Relaxed structures: Hf2ZrSe6

Biaxial strain was applied to Hf2ZrSe6 in the (0001) plane. Positive strain is tensile. The atoms and the rest of the lattice relaxed, so that the only stress is the imposed one.

Hf2ZrSe6 (P-3m1), -2.4% biaxial strain in the (0001) plane, relaxed in PBE+D3(BJ) (VASP):
{"group": "P-3m1", "cell": {"a": 3.633, "c": 18.36}, "sites": [["Hf", "2c", 0, 0, 0.3331], ["Se", "2d", "1/3", "2/3", 0.2449], ["Se", "2d", "1/3", "2/3", 0.5786], ["Se", "2d", "1/3", "2/3", 0.9102], ["Zr", "1a", 0, 0, 0]]}

Hf2ZrSe6 (P-3m1), -1.2% biaxial strain in the (0001) plane, relaxed in PBE+D3(BJ) (VASP):
{"group": "P-3m1", "cell": {"a": 3.678, "c": 18.276}, "sites": [["Hf", "2c", 0, 0, 0.3331], ["Se", "2d", "1/3", "2/3", 0.2455], ["Se", "2d", "1/3", "2/3", 0.5793], ["Se", "2d", "1/3", "2/3", 0.9111], ["Zr", "1a", 0, 0, 0]]}

Hf2ZrSe6 (P-3m1), +1.2% biaxial strain in the (0001) plane, relaxed in PBE+D3(BJ) (VASP):
{"group": "P-3m1", "cell": {"a": 3.767, "c": 18.106}, "sites": [["Hf", "2c", 0, 0, 0.3331], ["Se", "2d", "1/3", "2/3", 0.2469], ["Se", "2d", "1/3", "2/3", 0.5807], ["Se", "2d", "1/3", "2/3", 0.9125], ["Zr", "1a", 0, 0, 0]]}

Hf2ZrSe6 (P-3m1), +2.4% biaxial strain in the (0001) plane, relaxed in PBE+D3(BJ) (VASP):
{"group": "P-3m1", "cell": {"a": 3.812, "c": 18.014}, "sites": [["Hf", "2c", 0, 0, 0.3331], ["Se", "2d", "1/3", "2/3", 0.2475], ["Se", "2d", "1/3", "2/3", 0.5814], ["Se", "2d", "1/3", "2/3", 0.9131], ["Zr", "1a", 0, 0, 0]]}

Hf2ZrSe6 (P-3m1), +2.4% biaxial strain in the (0001) plane, other dimensions held, relaxed in PBE+D3(BJ) (VASP):
{"group": "P-3m1", "cell": {"a": 3.812, "c": 18.175}, "sites": [["Hf", "2c", 0, 0, 0.333], ["Se", "2d", "1/3", "2/3", 0.2481], ["Se", "2d", "1/3", "2/3", 0.582], ["Se", "2d", "1/3", "2/3", 0.9138], ["Zr", "1a", 0, 0, 0]]}
